Relaxed structures: Sb4SeTe5

The amount of As in Sb4SeTe5 was varied, by putting it in place of one Te atom (site 2 of 5) in cells of 30 and 10 atoms. In each cell the atoms and the lattice relaxed.

As substituting for Te (site 2 of 5) in Sb4SeTe5 (R3m), 6.67% As, relaxed in r2SCAN+D3(BJ) (VASP):
30
Lattice="0.0039 7.2965 0.0073 -6.321 3.6449 -0.0073 2.1409 1.236 20.1106" pbc="T T T"
Te 0 7.294 0.046
Te -2.102 3.643 0.06
Te -4.213 7.299 0.06
Sb -4.218 4.859 2.076
Sb -0.008 4.855 2.089
Sb -2.116 8.506 2.089
Te -0.003 2.421 3.802
Te -2.128 6.065 3.809
Te -4.222 9.728 3.802
Se -2.032 3.64 6.468
Se -0.024 7.281 6.46
Se -4.181 7.361 6.468
Sb 0.028 4.883 7.9
Sb -2.074 8.524 7.9
Sb -4.18 4.881 8.056
Te 0.032 2.437 9.9
Te -2.099 6.082 9.894
Te -4.191 9.751 9.9
Sb -2.226 3.726 12.021
Sb -4.203 7.15 12.021
Sb 0.15 7.381 12.022
As -4.207 4.865 13.53
Te 0.011 4.867 13.67
Te -2.097 8.517 13.67
Te 0.062 2.445 16.43
Te -2.078 6.095 16.427
Te -4.169 9.773 16.43
Sb -2.067 3.667 18.161
Sb -4.175 7.318 18.161
Sb 0.04 7.317 18.177

As substituting for Te (site 2 of 5) in Sb4SeTe5 (R3m), 6.67% As, relaxed in rev-vdW-DF2 (VASP):
30
Lattice="0.0049 7.3592 0.0078 -6.3757 3.6754 -0.0078 2.1625 1.2485 19.8493" pbc="T T T"
Te 0.002 7.357 0.041
Te -2.121 3.674 0.059
Te -4.249 7.361 0.059
Sb -4.255 4.9 2.098
Sb -0.009 4.897 2.11
Sb -2.134 8.579 2.11
Te -0.008 2.442 3.843
Te -4.26 9.807 3.843
Te -2.146 6.118 3.85
Se -2.072 3.686 6.297
Se -4.215 7.398 6.297
Se 0.004 7.359 6.29
Sb 0.03 4.926 7.779
Sb -2.09 8.598 7.779
Sb -4.215 4.923 7.88
Te 0.02 2.466 9.763
Te -2.104 6.141 9.758
Te -4.225 9.819 9.763
Sb -2.244 3.76 11.9
Sb -4.236 7.211 11.9
Sb 0.158 7.447 11.902
As -4.243 4.907 13.461
Te 0.011 4.91 13.557
Te -2.113 8.589 13.557
Te 0.076 2.463 16.13
Te -2.097 6.146 16.13
Te -4.199 9.869 16.13
Sb -2.078 3.697 17.89
Sb -4.208 7.386 17.89
Sb 0.042 7.381 17.907

As substituting for Te (site 2 of 5) in Sb4SeTe5 (R3m), 6.67% As, relaxed in LDA (CP2K):
30
Lattice="0 7.2889 0.0085 -6.3123 3.6445 -0.0085 2.1432 1.2374 19.3976" pbc="T T T"
Te -0.004 7.286 0.047
Te -2.102 3.64 0.063
Te -4.212 7.293 0.063
Sb -4.213 4.857 2.077
Sb -0.009 4.853 2.087
Sb -2.114 8.499 2.087
Te -0.009 2.418 3.799
Te -2.126 6.061 3.807
Te -4.223 9.717 3.799
Se -2.056 3.655 6.112
Se -4.175 7.325 6.112
Se 0.004 7.291 6.106
Sb 0.026 4.877 7.587
Sb -2.075 8.518 7.587
Sb -4.176 4.878 7.674
Te 0.015 2.446 9.524
Te -2.078 6.089 9.519
Te -4.186 9.724 9.524
Sb -2.224 3.733 11.637
Sb -4.191 7.141 11.637
Sb 0.161 7.382 11.64
As -4.199 4.864 13.173
Te 0.012 4.865 13.267
Te -2.093 8.511 13.267
Te 0.08 2.438 15.741
Te -2.083 6.087 15.743
Te -4.161 9.784 15.741
Sb -2.053 3.662 17.479
Sb -4.168 7.324 17.479
Sb 0.036 7.309 17.497

As substituting for Te (site 2 of 5) in Sb4SeTe5 (R3m), 20% As, relaxed in r2SCAN+D3(BJ) (VASP):
10
Lattice="-2.0759 3.5955 0 2.0759 3.5955 0 0 2.397 -19.6803" pbc="T T T"
Sb 0 7.191 -17.651
Te 0 4.794 -15.9
Se 0 2.397 -13.416
Sb 0 7.191 -11.835
Te 0 4.794 -9.95
Sb 0 2.397 -7.604
As 0 7.191 -6.229
Te 0 4.794 -3.851
Sb 0 2.397 -2.074
Te 0 7.191 -0.053

As substituting for Te (site 2 of 5) in Sb4SeTe5 (R3m), 20% As, relaxed in rev-vdW-DF2 (VASP):
10
Lattice="-2.0924 3.6242 0 2.0924 3.6242 0 0 2.4161 -19.6045" pbc="T T T"
Sb 0 7.248 -17.541
Te 0 4.832 -15.767
Se 0 2.416 -13.431
Sb 0 7.248 -11.821
Te 0 4.832 -9.91
Sb 0 2.416 -7.574
As 0 7.248 -6.169
Te 0 4.832 -3.886
Sb 0 2.416 -2.077
Te 0 7.248 -0.044

As substituting for Te (site 2 of 5) in Sb4SeTe5 (R3m), 20% As, relaxed in LDA (CP2K):
10
Lattice="-2.0741 3.5924 0 2.0741 3.5924 0 0 2.3949 -19.1106" pbc="T T T"
Sb 0 7.185 -17.086
Te 0 4.79 -15.335
Se 0 2.395 -13.115
Sb 0 7.185 -11.526
Te 0 4.79 -9.662
Sb 0 2.395 -7.372
As 0 7.185 -5.995
Te 0 4.79 -3.824
Sb 0 2.395 -2.039
Te 0 7.185 -0.043
